Relaxed structures: ZrCuGe

In ZrCuGe, every Zr atom was replaced by Hf or Ta. Each began in the structure of ZrCuGe, and the atoms and the lattice relaxed within its symmetry.

ZrCuGe (P63/mmc), relaxed in PBEsol (our DFT code):
{"group": "P6_3/mmc", "cell": {"a": 4.08, "c": 6.643}, "sites": [["Cu", "2d", "1/3", "2/3", 0.75], ["Ge", "2c", "1/3", "2/3", 0.25], ["Zr", "2a", 0, 0, 0]]}

ZrCuGe (P63/mmc), relaxed in SOGGA (VASP):
{"group": "P6_3/mmc", "cell": {"a": 4.079, "c": 6.591}, "sites": [["Cu", "2d", "1/3", "2/3", 0.75], ["Ge", "2c", "1/3", "2/3", 0.25], ["Zr", "2a", 0, 0, 0]]}

ZrCuGe (P63/mmc), relaxed in HSE06 (our DFT code):
{"group": "P6_3/mmc", "cell": {"a": 4.145, "c": 6.566}, "sites": [["Cu", "2d", "1/3", "2/3", 0.75], ["Ge", "2c", "1/3", "2/3", 0.25], ["Zr", "2a", 0, 0, 0]]}

ZrCuGe (P63/mmc), relaxed in HISS (our DFT code):
{"group": "P6_3/mmc", "cell": {"a": 4.128, "c": 6.567}, "sites": [["Cu", "2d", "1/3", "2/3", 0.75], ["Ge", "2c", "1/3", "2/3", 0.25], ["Zr", "2a", 0, 0, 0]]}

ZrCuGe (P63/mmc), relaxed in LDA (SIESTA):
{"group": "P6_3/mmc", "cell": {"a": 4.074, "c": 6.534}, "sites": [["Cu", "2d", "1/3", "2/3", 0.75], ["Ge", "2c", "1/3", "2/3", 0.25], ["Zr", "2a", 0, 0, 0]]}

HfCuGe (P63/mmc), unstable to distortion according to a learned potential, relaxed in r2SCAN (our DFT code):
{"group": "P6_3/mmc", "cell": {"a": 4.088, "c": 6.575}, "sites": [["Cu", "2d", "1/3", "2/3", 0.75], ["Ge", "2c", "1/3", "2/3", 0.25], ["Hf", "2a", 0, 0, 0]]}

HfCuGe (P63/mmc), unstable to distortion according to a learned potential, relaxed in PBEsol (our DFT code):
{"group": "P6_3/mmc", "cell": {"a": 4.08, "c": 6.486}, "sites": [["Cu", "2d", "1/3", "2/3", 0.75], ["Ge", "2c", "1/3", "2/3", 0.25], ["Hf", "2a", 0, 0, 0]]}

HfCuGe (P63/mmc), unstable to distortion according to a learned potential, relaxed in SOGGA (VASP):
{"group": "P6_3/mmc", "cell": {"a": 4.077, "c": 6.427}, "sites": [["Cu", "2d", "1/3", "2/3", 0.75], ["Ge", "2c", "1/3", "2/3", 0.25], ["Hf", "2a", 0, 0, 0]]}

HfCuGe (P63/mmc), unstable to distortion according to a learned potential, relaxed in HSE06 (our DFT code):
{"group": "P6_3/mmc", "cell": {"a": 4.144, "c": 6.445}, "sites": [["Cu", "2d", "1/3", "2/3", 0.75], ["Ge", "2c", "1/3", "2/3", 0.25], ["Hf", "2a", 0, 0, 0]]}

HfCuGe (P63/mmc), unstable to distortion according to a learned potential, relaxed in HISS (our DFT code):
{"group": "P6_3/mmc", "cell": {"a": 4.124, "c": 6.444}, "sites": [["Cu", "2d", "1/3", "2/3", 0.75], ["Ge", "2c", "1/3", "2/3", 0.25], ["Hf", "2a", 0, 0, 0]]}

TaCuGe (P63/mmc), unstable to distortion according to a learned potential, relaxed in PBEsol (our DFT code):
{"group": "P6_3/mmc", "cell": {"a": 4.172, "c": 5.744}, "sites": [["Cu", "2d", "1/3", "2/3", 0.75], ["Ge", "2c", "1/3", "2/3", 0.25], ["Ta", "2a", 0, 0, 0]]}

TaCuGe (P63/mmc), unstable to distortion according to a learned potential, relaxed in SOGGA (VASP):
{"group": "P6_3/mmc", "cell": {"a": 4.164, "c": 5.725}, "sites": [["Cu", "2d", "1/3", "2/3", 0.75], ["Ge", "2c", "1/3", "2/3", 0.25], ["Ta", "2a", 0, 0, 0]]}

TaCuGe (P63/mmc), unstable to distortion according to a learned potential, relaxed in HSE06 (our DFT code):
{"group": "P6_3/mmc", "cell": {"a": 4.204, "c": 5.764}, "sites": [["Cu", "2d", "1/3", "2/3", 0.75], ["Ge", "2c", "1/3", "2/3", 0.25], ["Ta", "2a", 0, 0, 0]]}

TaCuGe (P63/mmc), unstable to distortion according to a learned potential, relaxed in HISS (our DFT code):
{"group": "P6_3/mmc", "cell": {"a": 4.182, "c": 5.76}, "sites": [["Cu", "2d", "1/3", "2/3", 0.75], ["Ge", "2c", "1/3", "2/3", 0.25], ["Ta", "2a", 0, 0, 0]]}

TaCuGe (P63/mmc), unstable to distortion according to a learned potential, relaxed in LDA (SIESTA):
{"group": "P6_3/mmc", "cell": {"a": 4.171, "c": 5.639}, "sites": [["Cu", "2d", "1/3", "2/3", 0.75], ["Ge", "2c", "1/3", "2/3", 0.25], ["Ta", "2a", 0, 0, 0]]}

TaCuGe (P63/mmc), held on the lattice of ZrCuGe, relaxed in r2SCAN (our DFT code):
{"group": "P6_3/mmc", "cell": {"a": 4.092, "c": 6.757}, "sites": [["Cu", "2d", "1/3", "2/3", 0.75], ["Ge", "2c", "1/3", "2/3", 0.25], ["Ta", "2a", 0, 0, 0]]}

TaCuGe (P63/mmc), held on the lattice of ZrCuGe, relaxed in PBEsol (our DFT code):
{"group": "P6_3/mmc", "cell": {"a": 4.08, "c": 6.643}, "sites": [["Cu", "2d", "1/3", "2/3", 0.75], ["Ge", "2c", "1/3", "2/3", 0.25], ["Ta", "2a", 0, 0, 0]]}

TaCuGe (P63/mmc), held on the lattice of ZrCuGe, relaxed in SOGGA (VASP):
{"group": "P6_3/mmc", "cell": {"a": 4.079, "c": 6.59}, "sites": [["Cu", "2d", "1/3", "2/3", 0.75], ["Ge", "2c", "1/3", "2/3", 0.25], ["Ta", "2a", 0, 0, 0]]}

TaCuGe (P63/mmc), held on the lattice of ZrCuGe, relaxed in HSE06 (our DFT code):
{"group": "P6_3/mmc", "cell": {"a": 4.145, "c": 6.563}, "sites": [["Cu", "2d", "1/3", "2/3", 0.75], ["Ge", "2c", "1/3", "2/3", 0.25], ["Ta", "2a", 0, 0, 0]]}

TaCuGe (P63/mmc), held on the lattice of ZrCuGe, relaxed in HISS (our DFT code):
{"group": "P6_3/mmc", "cell": {"a": 4.128, "c": 6.569}, "sites": [["Cu", "2d", "1/3", "2/3", 0.75], ["Ge", "2c", "1/3", "2/3", 0.25], ["Ta", "2a", 0, 0, 0]]}

TaCuGe (P63/mmc), held on the lattice of ZrCuGe, relaxed in LDA (SIESTA):
{"group": "P6_3/mmc", "cell": {"a": 4.074, "c": 6.535}, "sites": [["Cu", "2d", "1/3", "2/3", 0.75], ["Ge", "2c", "1/3", "2/3", 0.25], ["Ta", "2a", 0, 0, 0]]}
